Relaxed structures: LiBaBi

The amount of Cd in LiBaBi was varied, by putting it in place of one Li atom in cells of 27 and 18 atoms. In each cell the atoms and the lattice relaxed.

Cd substituting for Li in LiBaBi (P-62m), 11.1% Cd, relaxed in PBE (GPAW):
27
Lattice="-5.0853 8.3901 -0.0272 -5.0853 -4.1715 -7.2796 -5.0782 -4.2142 7.2992" pbc="T T T"
Bi -7.637 0.002 -4.872
Ba -5.085 -2.403 -4.202
Ba -10.167 1.783 -3.088
Ba -5.092 1.799 -3.116
Bi -7.637 4.218 -2.438
Bi -7.605 -4.163 -2.325
Li -12.659 -1.011 -1.75
Li -7.661 -0.968 -1.729
Li -2.548 -0.988 -1.665
Bi -5.195 0.039 -0.067
Ba -10.196 -3.538 0.011
Ba -5.034 -3.494 0.042
Bi -15.175 0.011 -0.018
Bi -10.184 0.009 -0.015
Li -2.548 1.936 0.023
Li -12.659 2.021 0.001
Li -7.661 1.982 -0.026
Ba -5.085 4.841 -0.02
Li -12.709 -0.98 1.697
Li -7.649 -0.976 1.691
Cd -2.531 -1.004 1.739
Bi -7.619 -4.19 2.419
Bi -7.605 4.095 2.442
Ba -5.034 1.711 3.047
Ba -10.196 1.759 3.069
Ba -5.064 -2.431 4.21
Bi -7.619 0 4.838

Cd substituting for Li in LiBaBi (P-62m), 16.7% Cd, relaxed in PBE (GPAW):
{"group": "Amm2", "cell": {"a": 10.209, "b": 14.477, "c": 8.426}, "sites": [["Ba", "4c", 0.2511, 0, 0.4243], ["Ba", "8f", 0.2509, 0.2093, 0.7886], ["Bi", "4c", 0.2633, 0, 0.0038], ["Bi", "4d", 0, 0.1699, 0.4924], ["Bi", "4e", 0.5, 0.1679, 0.5008], ["Cd", "2a", 0, 0, 0.7713], ["Li", "2b", 0.5, 0, 0.7673], ["Li", "4d", 0, 0.1161, 0.1061], ["Li", "4e", 0.5, 0.1217, 0.1261]]}
